Trigonal CdHgAsI from first principles

The starting structure is that of HgTe (F-43m), with half of the Hg replaced by Cd and Te replaced by equal parts of As and I in one ordered arrangement.

VASP relaxed the cell in LDA, with PBE PAW potentials (As, Cd, I, Hg), a 450 eV cutoff, Gaussian smearing of 0.02 eV. A copy was also relaxed with the machine-learned potential MACE-MPA-0.

Computing times, on virtual CPUs of a shared server
Method | k-points | One run
LDA (VASP) | 8×8×8 | not given
r2SCAN+D3(BJ) (GPAW) | 8×8×8 | 14 min on 4 CPUs
MACE-MPA-0 | n/a | under 1 s on 1 CPU
One run is the wall time to compute the 4-atom cell from scratch, at fixed geometry with those k-points, plus any analysis of its bands, orbitals and charges, which differs between methods.

The formation energy's elemental references include the I2 molecule.

Property | LDA | MACE-MPA-0
Formation energy (eV/atom) | −0.243 | −0.229
Volume per atom (Å³) | 31.81 | 35.55
Highest TO phonon at Γ (cm⁻¹) | 210 | 196

It has no band gap in LDA.

At 0 K, LDA in the program Quantum ESPRESSO finds no imaginary vibration at the zone centre, though MACE-MPA-0 finds it unstable against strain.

data_CdHgAsI
_symmetry_space_group_name_H-M 'R3m'
_symmetry_Int_Tables_number 160
_cell_length_a 4.448
_cell_length_b 4.448
_cell_length_c 22.278
_cell_angle_alpha 90
_cell_angle_beta 90
_cell_angle_gamma 120
loop_
_atom_site_label
_atom_site_fract_x
_atom_site_fract_y
_atom_site_fract_z
As1 0 0 0.8647
Cd1 0 0 0.9782
I1 0 0 0.3764
Hg1 0 0 0.5307

Cd has 1 As at 2.53 and 3 I at 2.95 Å; Hg has 3 As at 2.57 Å.